Relaxed structures: Sc4SiPS2

The P and S atoms of Sc4SiPS2 were arranged in different patterns on the sites that they share. All patterns used one cell of 16 atoms with 6 of these sites, and the atoms and the lattice relaxed.

Sc4SiPS2 (F222), relaxed in PBEsol (VASP):
{"group": "F222", "cell": {"a": 7.409, "b": 7.416, "c": 10.5}, "sites": [["P", "4c", 0.25, 0.25, 0.25], ["S", "4b", 0, 0, 0.5], ["S", "4d", 0.25, 0.25, 0.75], ["Sc", "8g", 0, 0, 0.2507], ["Sc", "8h", 0.25, 0.25, 0.002], ["Si", "4a", 0, 0, 0]]}

Sc4SiPS2 (Fmmm), relaxed in PBEsol (VASP):
{"group": "Fmmm", "cell": {"a": 7.407, "b": 7.428, "c": 10.469}, "sites": [["P", "4b", 0, 0, 0.5], ["S", "8f", 0.25, 0.25, 0.25], ["Sc", "8e", 0.25, 0.25, 0], ["Sc", "8i", 0, 0, 0.2528], ["Si", "4a", 0, 0, 0]]}
